Relaxed structures: Ti2N

In Ti2N, every Ti atom was replaced by Si or Mo. Each began in the structure of Ti2N, and the atoms and the lattice relaxed within its symmetry.

Si2N (P42/mnm), unstable to distortion according to a learned potential, relaxed in r2SCAN (VASP):
{"group": "P4_2/mnm", "cell": {"a": 6.784, "c": 2.895}, "sites": [["N", "2a", 0, 0, 0], ["Si", "4f", 0.1688, 0.1688, 0]]}

Si2N (P42/mnm), unstable to distortion according to a learned potential, relaxed in PBEsol (VASP):
{"group": "P4_2/mnm", "cell": {"a": 6.444, "c": 2.833}, "sites": [["N", "2a", 0, 0, 0], ["Si", "4f", 0.1791, 0.1791, 0]]}

Mo2N (P42/mnm), held on the lattice of Ti2N, relaxed in r2SCAN (VASP):
{"group": "P4_2/mnm", "cell": {"a": 4.943, "c": 3.028}, "sites": [["Mo", "4f", 0.214, 0.786, 0.5], ["N", "2a", 0, 0, 0]]}

Mo2N (P42/mnm), held on the lattice of Ti2N, relaxed in PBEsol (VASP):
{"group": "P4_2/mnm", "cell": {"a": 4.904, "c": 3.004}, "sites": [["Mo", "4f", 0.2117, 0.7883, 0.5], ["N", "2a", 0, 0, 0]]}
